Tetragonal Sr2AgPd3Al4 from first principles

This crystal was derived from Sr2PtPd3Al4 (P-4m2) by replacing Pt by Ag.

The geometry is from r2SCAN (VASP, 520 eV cutoff) under symmetry constraints. Single-point runs followed with the hybrid HSE06 (VASP). Values from PBEsol (VASP) and the machine-learned potential PET-OMAD-S follow a separate relaxation.

Computing times, on virtual CPUs of a shared AMD EPYC server
Method | k-points | One run
r2SCAN (VASP) | 7×7×3 | not given
r2SCAN (GPAW) | 7×7×3 | 4.9 min on 8 CPUs
PBEsol (VASP) | 7×7×3 | not given
revTPSS (VASP) | 7×7×3 | not given
HSE06 (VASP) | 8×8×4 | not given
PET-OMAD-S | n/a | under 1 s on 1 CPU
One run is the wall time to compute the 10-atom cell from scratch, at fixed geometry with those k-points, plus any analysis of its bands, orbitals and charges, which differs between methods. HSE06 (VASP) takes its exact exchange from every second k-point along each axis.

HSE06 tends to make a metal's bands too wide and its moments too large, so a GGA is often nearer to measurement. The density of states is a broadened average over interpolated bands, and can be 20% or more from the value at the Fermi level itself.

Tetragonal, P-4m2 (No. 115), with a = 4.532 Å, c = 9.993 Å
Al 1c (1/2, 1/2, 1/2), 1d (0, 0, 1/2), 2g (0, 1/2, 0.124)
Sr 2g (1/2, 0, 0.246)
Pd 1a (0, 0, 0), 2g (0, 1/2, 0.377)
Ag 1b (1/2, 1/2, 0)

Formation energy (eV/atom): r2SCAN gives −0.638, PBEsol gives −0.609, PET-OMAD-S gives −0.611
Volume per atom (Å³): r2SCAN gives 20.53, PBEsol gives 20.07, PET-OMAD-S gives 20.01
Bulk modulus (GPa): PET-OMAD-S gives 78
Density of states at E_F (states/eV per atom): r2SCAN gives 0.53, HSE06 gives 0.40, PBEsol gives 0.60

It has no band gap in r2SCAN. It has none in HSE06 either.

At 0 K, PET-OMAD-S finds no imaginary vibration in a supercell of 40 atoms.